Crystal record: Li3MgIn4 (P-4m2)

The starting structure is that of LiIn (Fd-3m), with 1/4 of the Li replaced by Mg in one ordered arrangement.

Method
We optimised the atoms and lattice with plane-wave r2SCAN in VASP, keeping the symmetry. For comparison we relaxed it with PBEsol (VASP) and the machine-learned potential PET-OMAD-S.

Computing times, on virtual CPUs of a shared Intel Xeon server
Method | k-points | One run
r2SCAN (VASP) | 7×7×6 | 6.5 min on 1 CPU
PBEsol (VASP) | 7×7×6 | 2.3 min on 1 CPU
PET-OMAD-S | n/a | under 1 s on 1 CPU
One run is the wall time to compute the 8-atom cell from scratch, at fixed geometry with those k-points, plus any analysis of its bands, orbitals and charges, which differs between methods.

A machine-learned potential finds that this structure, once disturbed, distorts and gains at least 38 meV per atom. The density of states is a broadened average over interpolated bands, and can be 20% or more from the value at the Fermi level itself.

Structure
The crystal is tetragonal (P-4m2). Its primitive cell in extended XYZ format, in Å:
8
Lattice="5.1521 0 0 0 5.1521 0 0 0 6.3632" pbc="T T T"
Li 0 0 3.182
Li 0 2.576 4.744
Li 2.576 0 1.62
Mg 2.576 2.576 0
In 0 0 0
In 0 2.576 1.598
In 2.576 2.576 3.182
In 2.576 0 4.765

Stability
At 0 K, PET-OMAD-S finds it unstable, with imaginary vibration at the zone centre (down to 67i cm⁻¹).

Properties
Method | Formation energy (eV/atom) | Volume per atom (Å³) | Density of states at E_F (states/eV per atom)
r2SCAN | −0.249 | 21.11 | 0.33
PBEsol | −0.207 | 20.80 | 0.37
PET-OMAD-S | −0.213 | 20.88 | n/a

It has no band gap in r2SCAN, and the states at the Fermi level are mainly In p and In s.